Relaxed structures: C4H2N4S4

Hydrostatic pressure was applied to C4H2N4S4. The atoms and the lattice relaxed at each pressure.

C4H2N4S4 (C2/c), relaxed in HSE06+D3 (VASP):
{"group": "C2/c", "cell": {"a": 9.727, "b": 4.92, "c": 17.909, "beta": 99.93}, "sites": [["C", "8f", 0.0347, 0.0404, 0.1526], ["C", "8f", 0.06, 0.2895, 0.9357], ["H", "8f", 0.1199, 0.4407, 0.9714], ["N", "8f", 0.0697, 0.2366, 0.561], ["N", "8f", 0.1252, 0.0463, 0.6123], ["S", "8f", 0.0817, 0.2891, 0.2223], ["S", "8f", 0.1266, 0.1057, 0.8698]]}

C4H2N4S4 (C2/c), relaxed in rVV10 (VASP):
{"group": "C2/c", "cell": {"a": 9.461, "b": 4.804, "c": 17.682, "beta": 100.55}, "sites": [["C", "8f", 0.0381, 0.0654, 0.1517], ["C", "8f", 0.0613, 0.2846, 0.9369], ["H", "8f", 0.1236, 0.4438, 0.9723], ["N", "8f", 0.0731, 0.2296, 0.5593], ["N", "8f", 0.1318, 0.0276, 0.6111], ["S", "8f", 0.0871, 0.3269, 0.2225], ["S", "8f", 0.1308, 0.0888, 0.8703]]}

C4H2N4S4 (C2/c), relaxed in r2SCAN+D3(BJ) (our DFT code):
{"group": "C2/c", "cell": {"a": 9.554, "b": 4.816, "c": 17.643, "beta": 100.04}, "sites": [["C", "8f", 0.0367, 0.0614, 0.1518], ["C", "8f", 0.0612, 0.2828, 0.9363], ["H", "8f", 0.1226, 0.4393, 0.9715], ["N", "8f", 0.071, 0.2293, 0.5598], ["N", "8f", 0.1286, 0.031, 0.6111], ["S", "8f", 0.0845, 0.3205, 0.222], ["S", "8f", 0.1292, 0.0894, 0.8696]]}

C4H2N4S4 (C2/c), relaxed in r2SCAN+D3(BJ)-ATM (our DFT code):
{"group": "C2/c", "cell": {"a": 9.59, "b": 4.834, "c": 17.727, "beta": 100.05}, "sites": [["C", "8f", 0.0361, 0.0573, 0.152], ["C", "8f", 0.0614, 0.2849, 0.9359], ["H", "8f", 0.1225, 0.4406, 0.9712], ["N", "8f", 0.0701, 0.2307, 0.56], ["N", "8f", 0.1275, 0.0335, 0.6112], ["S", "8f", 0.0839, 0.3152, 0.222], ["S", "8f", 0.1291, 0.0937, 0.8693]]}

C4H2N4S4 (C2/c), relaxed in LDA (CP2K):
{"group": "C2/c", "cell": {"a": 9.179, "b": 4.653, "c": 17.377, "beta": 99.93}, "sites": [["C", "8f", 0.042, 0.0674, 0.1523], ["C", "8f", 0.0573, 0.2922, 0.9363], ["H", "8f", 0.1202, 0.4594, 0.9723], ["N", "8f", 0.0789, 0.2287, 0.5584], ["N", "8f", 0.1371, 0.0224, 0.6097], ["S", "8f", 0.091, 0.3312, 0.2239], ["S", "8f", 0.1279, 0.0977, 0.8678]]}

C4H2N4S4 (C2/c), at 1.5 GPa, relaxed in HSE06+D3 (VASP):
{"group": "C2/c", "cell": {"a": 9.324, "b": 4.72, "c": 17.42, "beta": 100.14}, "sites": [["C", "8f", 0.0393, 0.0668, 0.1522], ["C", "8f", 0.0603, 0.2839, 0.9362], ["H", "8f", 0.1231, 0.4443, 0.9717], ["N", "8f", 0.0745, 0.2285, 0.5595], ["N", "8f", 0.1329, 0.0261, 0.6108], ["S", "8f", 0.0874, 0.327, 0.2234], ["S", "8f", 0.1284, 0.0877, 0.8693]]}

C4H2N4S4 (C2/c), at 1.5 GPa, relaxed in rVV10 (VASP):
{"group": "C2/c", "cell": {"a": 9.239, "b": 4.678, "c": 17.286, "beta": 100.82}, "sites": [["C", "8f", 0.041, 0.0834, 0.1513], ["C", "8f", 0.062, 0.2801, 0.9377], ["H", "8f", 0.1262, 0.445, 0.9732], ["N", "8f", 0.0756, 0.2256, 0.5582], ["N", "8f", 0.1365, 0.0159, 0.6102], ["S", "8f", 0.0909, 0.3524, 0.2234], ["S", "8f", 0.132, 0.0739, 0.8707]]}

C4H2N4S4 (C2/c), at 1.5 GPa, relaxed in r2SCAN+D3(BJ) (our DFT code):
{"group": "C2/c", "cell": {"a": 9.269, "b": 4.672, "c": 17.207, "beta": 100.5}, "sites": [["C", "8f", 0.0401, 0.0807, 0.1514], ["C", "8f", 0.0623, 0.2788, 0.9372], ["H", "8f", 0.1262, 0.4419, 0.9726], ["N", "8f", 0.0738, 0.2253, 0.5585], ["N", "8f", 0.1341, 0.0182, 0.6101], ["S", "8f", 0.0891, 0.3485, 0.2231], ["S", "8f", 0.131, 0.0743, 0.87]]}

C4H2N4S4 (C2/c), at 1.5 GPa, relaxed in r2SCAN+D3(BJ)-ATM (our DFT code):
{"group": "C2/c", "cell": {"a": 9.297, "b": 4.683, "c": 17.253, "beta": 100.42}, "sites": [["C", "8f", 0.0398, 0.079, 0.1515], ["C", "8f", 0.0621, 0.2792, 0.9371], ["H", "8f", 0.1257, 0.4417, 0.9725], ["N", "8f", 0.0736, 0.2258, 0.5587], ["N", "8f", 0.1336, 0.0195, 0.6103], ["S", "8f", 0.0886, 0.346, 0.223], ["S", "8f", 0.1308, 0.0756, 0.87]]}

C4H2N4S4 (C2/c), at 1.5 GPa, relaxed in LDA (CP2K):
{"group": "C2/c", "cell": {"a": 8.98, "b": 4.539, "c": 16.981, "beta": 100.19}, "sites": [["C", "8f", 0.0447, 0.0874, 0.1519], ["C", "8f", 0.0577, 0.2856, 0.9372], ["H", "8f", 0.1225, 0.4588, 0.9733], ["N", "8f", 0.0816, 0.223, 0.5573], ["N", "8f", 0.1417, 0.0091, 0.609], ["S", "8f", 0.0946, 0.3586, 0.2248], ["S", "8f", 0.1293, 0.0803, 0.8684]]}

C4H2N4S4 (C2/c), at 3 GPa, relaxed in HSE06+D3 (VASP):
{"group": "C2/c", "cell": {"a": 9.123, "b": 4.615, "c": 17.089, "beta": 100.3}, "sites": [["C", "8f", 0.0421, 0.0808, 0.152], ["C", "8f", 0.0604, 0.2816, 0.9366], ["H", "8f", 0.1249, 0.4469, 0.9722], ["N", "8f", 0.0771, 0.2257, 0.5585], ["N", "8f", 0.1374, 0.0167, 0.6101], ["S", "8f", 0.0908, 0.3477, 0.2242], ["S", "8f", 0.1291, 0.0774, 0.8691]]}

C4H2N4S4 (C2/c), at 3 GPa, relaxed in rVV10 (VASP):
{"group": "C2/c", "cell": {"a": 9.095, "b": 4.597, "c": 17.007, "beta": 100.92}, "sites": [["C", "8f", 0.0434, 0.095, 0.1511], ["C", "8f", 0.0618, 0.2776, 0.9381], ["H", "8f", 0.1272, 0.4464, 0.9736], ["N", "8f", 0.0779, 0.223, 0.5574], ["N", "8f", 0.14, 0.0081, 0.6096], ["S", "8f", 0.0937, 0.3688, 0.2242], ["S", "8f", 0.1322, 0.0649, 0.8707]]}

C4H2N4S4 (C2/c), at 3 GPa, relaxed in r2SCAN+D3(BJ) (our DFT code):
{"group": "C2/c", "cell": {"a": 9.099, "b": 4.585, "c": 16.915, "beta": 100.74}, "sites": [["C", "8f", 0.0424, 0.0926, 0.1513], ["C", "8f", 0.0628, 0.2769, 0.9377], ["H", "8f", 0.1282, 0.4442, 0.9732], ["N", "8f", 0.0757, 0.2232, 0.5577], ["N", "8f", 0.1377, 0.0105, 0.6095], ["S", "8f", 0.092, 0.3657, 0.2239], ["S", "8f", 0.1318, 0.0654, 0.87]]}

C4H2N4S4 (C2/c), at 3 GPa, relaxed in r2SCAN+D3(BJ)-ATM (our DFT code):
{"group": "C2/c", "cell": {"a": 9.122, "b": 4.593, "c": 16.954, "beta": 100.62}, "sites": [["C", "8f", 0.0423, 0.0914, 0.1513], ["C", "8f", 0.0624, 0.2768, 0.9376], ["H", "8f", 0.1275, 0.4437, 0.9731], ["N", "8f", 0.0758, 0.2233, 0.5578], ["N", "8f", 0.1374, 0.0113, 0.6096], ["S", "8f", 0.0917, 0.364, 0.2238], ["S", "8f", 0.1315, 0.066, 0.87]]}

C4H2N4S4 (C2/c), at 3 GPa, relaxed in LDA (CP2K):
{"group": "C2/c", "cell": {"a": 8.851, "b": 4.455, "c": 16.726, "beta": 100.28}, "sites": [["C", "8f", 0.0466, 0.1005, 0.1517], ["C", "8f", 0.0577, 0.282, 0.9377], ["H", "8f", 0.1237, 0.4592, 0.9739], ["N", "8f", 0.0836, 0.2199, 0.5567], ["N", "8f", 0.1448, 0.0005, 0.6086], ["S", "8f", 0.0972, 0.3769, 0.2255], ["S", "8f", 0.1299, 0.0695, 0.8686]]}

C4H2N4S4 (C2/c), at 4.5 GPa, relaxed in HSE06+D3 (VASP):
{"group": "C2/c", "cell": {"a": 8.98, "b": 4.538, "c": 16.83, "beta": 100.33}, "sites": [["C", "8f", 0.0444, 0.0917, 0.1519], ["C", "8f", 0.0601, 0.2794, 0.937], ["H", "8f", 0.1258, 0.4484, 0.9727], ["N", "8f", 0.0795, 0.2235, 0.5578], ["N", "8f", 0.1409, 0.0095, 0.6095], ["S", "8f", 0.0934, 0.3635, 0.2248], ["S", "8f", 0.1293, 0.0691, 0.869]]}

C4H2N4S4 (C2/c), at 4.5 GPa, relaxed in rVV10 (VASP):
{"group": "C2/c", "cell": {"a": 8.991, "b": 4.528, "c": 16.806, "beta": 100.92}, "sites": [["C", "8f", 0.0451, 0.1039, 0.1511], ["C", "8f", 0.0619, 0.2756, 0.9384], ["H", "8f", 0.1283, 0.4474, 0.974], ["N", "8f", 0.0794, 0.2215, 0.5569], ["N", "8f", 0.1425, 0.0025, 0.6092], ["S", "8f", 0.0957, 0.3817, 0.2248], ["S", "8f", 0.1325, 0.0575, 0.8707]]}

C4H2N4S4 (C2/c), at 4.5 GPa, relaxed in r2SCAN+D3(BJ) (our DFT code):
{"group": "C2/c", "cell": {"a": 8.978, "b": 4.519, "c": 16.69, "beta": 100.8}, "sites": [["C", "8f", 0.0444, 0.1016, 0.1512], ["C", "8f", 0.0627, 0.2753, 0.938], ["H", "8f", 0.1291, 0.4457, 0.9736], ["N", "8f", 0.0775, 0.2216, 0.557], ["N", "8f", 0.1406, 0.0046, 0.609], ["S", "8f", 0.0943, 0.3788, 0.2246], ["S", "8f", 0.132, 0.0585, 0.87]]}

C4H2N4S4 (C2/c), at 4.5 GPa, relaxed in r2SCAN+D3(BJ)-ATM (our DFT code):
{"group": "C2/c", "cell": {"a": 8.996, "b": 4.526, "c": 16.722, "beta": 100.68}, "sites": [["C", "8f", 0.0443, 0.1006, 0.1512], ["C", "8f", 0.0622, 0.2752, 0.938], ["H", "8f", 0.1284, 0.4452, 0.9735], ["N", "8f", 0.0778, 0.2216, 0.5572], ["N", "8f", 0.1405, 0.0053, 0.6091], ["S", "8f", 0.0941, 0.3774, 0.2245], ["S", "8f", 0.1317, 0.059, 0.87]]}

C4H2N4S4 (C2/c), at 4.5 GPa, relaxed in LDA (CP2K):
{"group": "C2/c", "cell": {"a": 8.754, "b": 4.393, "c": 16.523, "beta": 100.31}, "sites": [["C", "8f", 0.0482, 0.1103, 0.1516], ["C", "8f", 0.0574, 0.2797, 0.938], ["H", "8f", 0.1242, 0.46, 0.9743], ["N", "8f", 0.0855, 0.2176, 0.5563], ["N", "8f", 0.1474, 0.0061, 0.1082], ["S", "8f", 0.0993, 0.3904, 0.226], ["S", "8f", 0.1302, 0.0617, 0.8687]]}

C4H2N4S4 (C2/c), at 6 GPa, relaxed in HSE06+D3 (VASP):
{"group": "C2/c", "cell": {"a": 8.873, "b": 4.476, "c": 16.616, "beta": 100.29}, "sites": [["C", "8f", 0.0463, 0.1005, 0.1518], ["C", "8f", 0.0597, 0.2777, 0.9372], ["H", "8f", 0.1263, 0.4495, 0.9729], ["N", "8f", 0.0815, 0.2218, 0.5572], ["N", "8f", 0.1437, 0.0037, 0.609], ["S", "8f", 0.0955, 0.3765, 0.2254], ["S", "8f", 0.1293, 0.0624, 0.8688]]}

C4H2N4S4 (C2/c), at 6 GPa, relaxed in rVV10 (VASP):
{"group": "C2/c", "cell": {"a": 8.904, "b": 4.476, "c": 16.628, "beta": 100.97}, "sites": [["C", "8f", 0.0464, 0.111, 0.1511], ["C", "8f", 0.0618, 0.2745, 0.9386], ["H", "8f", 0.129, 0.4487, 0.9742], ["N", "8f", 0.0807, 0.2203, 0.5564], ["N", "8f", 0.1445, 0.0021, 0.1088], ["S", "8f", 0.0975, 0.3917, 0.2253], ["S", "8f", 0.1326, 0.0522, 0.8706]]}

C4H2N4S4 (C2/c), at 6 GPa, relaxed in r2SCAN+D3(BJ) (our DFT code):
{"group": "C2/c", "cell": {"a": 8.885, "b": 4.464, "c": 16.509, "beta": 100.82}, "sites": [["C", "8f", 0.0459, 0.109, 0.1512], ["C", "8f", 0.0626, 0.2741, 0.9383], ["H", "8f", 0.1298, 0.4471, 0.9739], ["N", "8f", 0.079, 0.2204, 0.5566], ["N", "8f", 0.1428, 0.0001, 0.1086], ["S", "8f", 0.0962, 0.3896, 0.2251], ["S", "8f", 0.1322, 0.0528, 0.8699]]}

C4H2N4S4 (C2/c), at 6 GPa, relaxed in r2SCAN+D3(BJ)-ATM (our DFT code):
{"group": "C2/c", "cell": {"a": 8.899, "b": 4.473, "c": 16.534, "beta": 100.73}, "sites": [["C", "8f", 0.0459, 0.108, 0.1512], ["C", "8f", 0.0621, 0.2741, 0.9382], ["H", "8f", 0.1291, 0.4466, 0.9738], ["N", "8f", 0.0793, 0.2204, 0.5567], ["N", "8f", 0.1428, 0.0004, 0.6087], ["S", "8f", 0.096, 0.3881, 0.225], ["S", "8f", 0.1318, 0.0536, 0.8699]]}

C4H2N4S4 (C2/c), at 6 GPa, relaxed in LDA (CP2K):
{"group": "C2/c", "cell": {"a": 8.672, "b": 4.344, "c": 16.354, "beta": 100.33}, "sites": [["C", "8f", 0.0495, 0.118, 0.1516], ["C", "8f", 0.0571, 0.278, 0.9382], ["H", "8f", 0.1246, 0.4609, 0.9746], ["N", "8f", 0.0871, 0.2158, 0.5559], ["N", "8f", 0.1495, 0.0114, 0.1079], ["S", "8f", 0.101, 0.401, 0.2266], ["S", "8f", 0.1304, 0.0559, 0.8688]]}
